Relaxed structures: Cd4SeTe3

One point defect at a time was put into Cd4SeTe3: Se vacancy; Te vacancy (site 2 of 2). The perfect cell has 32 atoms. Its lattice was held, and the atoms relaxed.

Cd4SeTe3 (P-4m2), relaxed in PBEsol (VASP):
{"group": "P-4m2", "cell": {"a": 4.53, "c": 12.729}, "sites": [["Cd", "2g", 0, 0.5, 0.1298], ["Cd", "2g", 0, 0.5, 0.6117], ["Se", "1c", 0.5, 0.5, 0.5], ["Te", "1b", 0.5, 0.5, 0], ["Te", "2e", 0, 0, 0.2592]]}

A neutral Se vacancy in Cd4SeTe3 (P-4m2), 32-atom cell, relaxed in PBEsol (VASP):
{"group": "C2", "cell": {"a": 12.811, "b": 12.811, "c": 14.25, "beta": 116.71}, "sites": [["Cd", "4c", 0.0442, 0.6241, 0.3612], ["Cd", "4c", 0.0687, 0.3796, 0.8787], ["Cd", "4c", 0.0718, 0.1333, 0.3747], ["Cd", "4c", 0.0949, 0.8433, 0.8603], ["Cd", "4c", 0.1165, 0.1094, 0.0722], ["Cd", "4c", 0.1761, 0.6242, 0.1064], ["Cd", "4c", 0.188, 0.3826, 0.6338], ["Cd", "4c", 0.1922, 0.8783, 0.6273], ["Se", "2a", 0, 0.4965, 0], ["Se", "4c", 0.2361, 0.2417, 0.9955], ["Te", "2b", 0, 0.2553, 0.5], ["Te", "2b", 0, 0.7531, 0.5], ["Te", "4c", 0.1215, 0.75, 0.2411], ["Te", "4c", 0.1233, 0.2519, 0.2371], ["Te", "4c", 0.1268, 0.0083, 0.7527], ["Te", "4c", 0.1582, 0.5129, 0.7776], ["Te", "4c", 0.2402, 0.5045, 0.4963]]}

A neutral Te vacancy (site 2 of 2) in Cd4SeTe3 (P-4m2), 32-atom cell, relaxed in PBEsol (VASP):
31
Lattice="0 9.059 0 -9.059 0 0 4.5295 4.5295 12.7289" pbc="T T T"
Te -2.268 2.337 0.12
Te -6.809 6.638 0.056
Cd 0.455 2.539 1.327
Cd -4.944 2.531 1.362
Cd -4.515 6.921 1.677
Cd -0.038 6.923 1.689
Te -4.615 9.307 3.133
Te 0.06 9.323 3.12
Te -4.604 4.602 3.298
Te 0.042 4.591 3.288
Cd -2.274 9.223 4.748
Cd -2.277 4.498 4.9
Cd -6.815 9.072 4.889
Cd -6.817 4.541 5.058
Se -2.278 6.894 6.204
Se 2.248 6.868 6.42
Se -2.28 11.332 6.412
Se 2.247 11.269 6.466
Cd -4.467 6.923 7.781
Cd -0.092 6.921 7.785
Cd -4.535 11.203 7.912
Cd -0.029 11.2 7.917
Te -4.615 4.563 9.398
Te 0.052 4.561 9.401
Te -4.326 8.981 9.689
Te -0.24 8.976 9.697
Cd -2.283 3.894 10.697
Cd 2.249 8.975 10.985
Cd 2.249 4.59 11.221
Cd -2.286 8.37 11.918
Te 2.255 11.284 12.714
